Relaxed structures: AuAg9InSn

In AuAg9InSn, every Sn atom was replaced by Ge, Sb or Bi. Each began in the structure of AuAg9InSn, and the atoms and the lattice relaxed within its symmetry.

AuAg9InGe (Pm), held on the lattice of AuAg9InSn, relaxed in PBEsol (VASP):
{"group": "Pm", "cell": {"a": 5.869, "b": 4.086, "c": 9.22, "beta": 108.13}, "sites": [["Ag", "1a", 0.1659, 0, 0.3324], ["Ag", "1a", 0.4986, 0, 0.996], ["Ag", "1a", 0.8346, 0, 0.6695], ["Ag", "1b", 0.0039, 0.5, 0.5034], ["Ag", "1b", 0.1664, 0.5, 0.8329], ["Ag", "1b", 0.3293, 0.5, 0.1634], ["Ag", "1b", 0.498, 0.5, 0.5041], ["Ag", "1b", 0.668, 0.5, 0.8335], ["Ag", "1b", 0.8347, 0.5, 0.1634], ["Au", "1a", 0.0004, 0, 0.9996], ["Ge", "1a", 0.3348, 0, 0.6704], ["In", "1a", 0.6655, 0, 0.3315]]}
